Relaxed structures: La2Cu2O5

In La2Cu2O5, every Cu atom was replaced by Mn, Co or Ni. Each began in the structure of La2Cu2O5, and the atoms and the lattice relaxed within its symmetry.

La2Mn2O5 (Pbam), spin-polarized, relaxed in PBEsol (VASP):
{"group": "Pbam", "cell": {"a": 5.321, "b": 10.601, "c": 3.87}, "sites": [["La", "4g", 0.2138, 0.1326, 0], ["Mn", "4h", 0.1991, 0.393, 0.5], ["O", "2b", 0, 0, 0.5], ["O", "4g", 0.212, 0.39, 0], ["O", "4h", 0.0667, 0.7262, 0.5]]}

La2Co2O5 (Pbam), spin-polarized, unstable to distortion according to a learned potential, relaxed in PBEsol (VASP) (doubtful):
{"group": "Pbam", "cell": {"a": 5.3, "b": 10.465, "c": 3.736}, "sites": [["Co", "4h", 0.1834, 0.4023, 0.5], ["La", "4g", 0.1915, 0.1389, 0], ["O", "2b", 0, 0, 0.5], ["O", "4g", 0.2003, 0.3961, 0], ["O", "4h", 0.0674, 0.7251, 0.5]]}

La2Ni2O5 (Pbam), unstable to distortion according to a learned potential, relaxed in PBEsol (VASP):
{"group": "Pbam", "cell": {"a": 5.314, "b": 10.41, "c": 3.774}, "sites": [["La", "4g", 0.1951, 0.1372, 0], ["Ni", "4h", 0.1944, 0.3962, 0.5], ["O", "2b", 0, 0, 0.5], ["O", "4g", 0.2136, 0.3927, 0], ["O", "4h", 0.0618, 0.7241, 0.5]]}

La2Mn2O5 (Pbam), held on the lattice of La2Cu2O5, spin-polarized, relaxed in r2SCAN (VASP):
{"group": "Pbam", "cell": {"a": 5.44, "b": 10.49, "c": 3.898}, "sites": [["La", "4g", 0.2108, 0.1332, 0], ["Mn", "4h", 0.1979, 0.3916, 0.5], ["O", "2b", 0, 0, 0.5], ["O", "4g", 0.2071, 0.3904, 0], ["O", "4h", 0.0779, 0.7274, 0.5]]}

La2Mn2O5 (Pbam), held on the lattice of La2Cu2O5, spin-polarized, relaxed in PBEsol (VASP):
{"group": "Pbam", "cell": {"a": 5.384, "b": 10.399, "c": 3.874}, "sites": [["La", "4g", 0.2137, 0.1332, 0], ["Mn", "4h", 0.1989, 0.3931, 0.5], ["O", "2b", 0, 0, 0.5], ["O", "4g", 0.2116, 0.3893, 0], ["O", "4h", 0.0658, 0.7268, 0.5]]}
